Relaxed structures: BaIrGa2

Films of BaIrGa2 were cut with (10-10) or (11-20) faces. Each has the bulk's composition, and bare surfaces. Indices refer to the conventional cell of the ordered crystal (R-3m). The in-plane lattice was held at the bulk's, and all atoms relaxed.

The (10-10) surface of BaIrGa2 (R-3m), 12.3 Å film, relaxed in r2SCAN:
40
Lattice="17.7743 0 0 0 4.3 0 0 0 24.1119" pbc="T T F"
Ba 5.913 2.15 6.389
Ga 2.687 2.15 6.538
Ga 9.309 2.15 6.619
Ir 14.362 2.15 6.856
Ba 11.952 0 7.018
Ir 3.265 0 7.609
Ga 15.204 0 7.705
Ga 8.38 0 7.762
Ba 17.665 2.15 8.534
Ga 3.625 2.15 8.986
Ir 8.754 2.15 9.087
Ga 14.008 2.15 9.181
Ga 2.323 0 9.999
Ba 5.977 0 10.153
Ga 9.426 0 10.248
Ir 14.78 0 10.265
Ir 2.917 2.15 11.348
Ga 15.472 2.15 11.411
Ga 8.306 2.15 11.587
Ba 11.741 2.15 11.599
Ba 0.109 0 12.513
Ga 3.544 0 12.525
Ga 14.152 0 12.701
Ir 8.932 0 12.764
Ir 14.844 2.15 13.847
Ga 2.423 2.15 13.864
Ba 5.873 2.15 13.959
Ga 9.527 2.15 14.113
Ga 15.616 0 14.931
Ir 3.095 0 15.025
Ga 8.225 0 15.126
Ba 11.959 0 15.578
Ga 3.469 2.15 16.35
Ga 14.42 2.15 16.407
Ir 8.584 2.15 16.503
Ba 17.672 2.15 17.094
Ir 15.262 0 17.256
Ga 2.54 0 17.493
Ga 9.162 0 17.574
Ba 5.936 0 17.723

The (10-10) surface of BaIrGa2 (R-3m), 12.3 Å film, relaxed in PBEsol:
40
Lattice="17.4244 0 0 0 4.277 0 0 0 24.1119" pbc="T T F"
Ba 5.772 2.139 6.472
Ga 2.577 2.139 6.576
Ga 9.125 2.139 6.611
Ir 14.036 2.139 6.881
Ba 11.691 0 7.09
Ir 3.18 0 7.645
Ga 14.913 0 7.706
Ga 8.14 0 7.757
Ba 17.298 2.139 8.62
Ga 3.587 2.139 9.025
Ir 8.604 2.139 9.08
Ga 13.692 2.139 9.207
Ga 2.257 0 10.019
Ba 5.88 0 10.177
Ga 9.312 0 10.214
Ir 14.515 0 10.264
Ir 2.827 2.139 11.377
Ga 15.188 2.139 11.426
Ga 8.13 2.139 11.571
Ba 11.504 2.139 11.621
Ba 0.112 0 12.491
Ga 3.487 0 12.541
Ir 8.789 0 12.735
Ga 13.852 0 12.686
Ir 14.525 2.139 13.848
Ga 2.304 2.139 13.898
Ba 5.736 2.139 13.935
Ga 9.359 2.139 14.093
Ga 15.349 0 14.905
Ir 3.012 0 15.032
Ga 8.029 0 15.087
Ba 11.743 0 15.492
Ga 3.477 2.139 16.355
Ga 14.127 2.139 16.405
Ir 8.436 2.139 16.467
Ba 17.35 2.139 17.022
Ir 15.005 0 17.231
Ga 2.492 0 17.501
Ga 9.039 0 17.536
Ba 5.844 0 17.64

The (11-20) surface of BaIrGa2 (R-3m), 12.8 Å film, relaxed in r2SCAN:
24
Lattice="6.4238 0.0334 0 -2.914 6.8541 0 0 0 23.6925" pbc="T T F"
Ba -1.457 3.427 6.043
Ga 1.871 2.081 6.45
Ga 1.639 4.806 6.45
Ir 3.212 0.017 6.651
Ba 0 0 8.344
Ir 1.755 3.444 8.621
Ga 3.278 1.403 8.674
Ga 0.231 5.485 8.674
Ir 3.212 0.017 10.794
Ga 1.698 2.077 10.768
Ba -1.457 3.427 10.759
Ga 1.812 4.81 10.768
Ba 0 0 12.933
Ga 3.269 1.383 12.925
Ir 1.755 3.444 12.898
Ga 0.241 5.505 12.925
Ga 1.688 2.058 15.019
Ga 1.821 4.83 15.019
Ir 3.212 0.017 15.072
Ba -1.457 3.427 15.349
Ir 1.755 3.444 17.042
Ga 3.095 1.379 17.242
Ga 0.414 5.508 17.242
Ba 0 0 17.649

The (11-20) surface of BaIrGa2 (R-3m), 12.8 Å film, relaxed in PBEsol:
24
Lattice="6.3113 -0.0001 0 -2.8984 6.8175 0 0 0 23.6925" pbc="T T F"
Ba -1.449 3.409 6.173
Ga 1.802 2.046 6.455
Ga 1.611 4.771 6.455
Ir 3.156 0 6.679
Ba 0 0 8.381
Ir 1.706 3.409 8.622
Ga 3.245 1.392 8.696
Ga 0.168 5.426 8.696
Ir 3.156 0 10.808
Ga 1.631 2.04 10.762
Ba -1.449 3.409 10.795
Ga 1.782 4.777 10.762
Ba 0 0 12.897
Ga 3.231 1.369 12.93
Ir 1.706 3.409 12.884
Ga 0.181 5.449 12.93
Ga 1.617 2.017 14.997
Ga 1.796 4.8 14.997
Ir 3.156 0 15.07
Ba -1.449 3.409 15.311
Ir 1.706 3.409 17.013
Ga 3.06 1.363 17.237
Ga 0.353 5.455 17.237
Ba 0 0 17.52
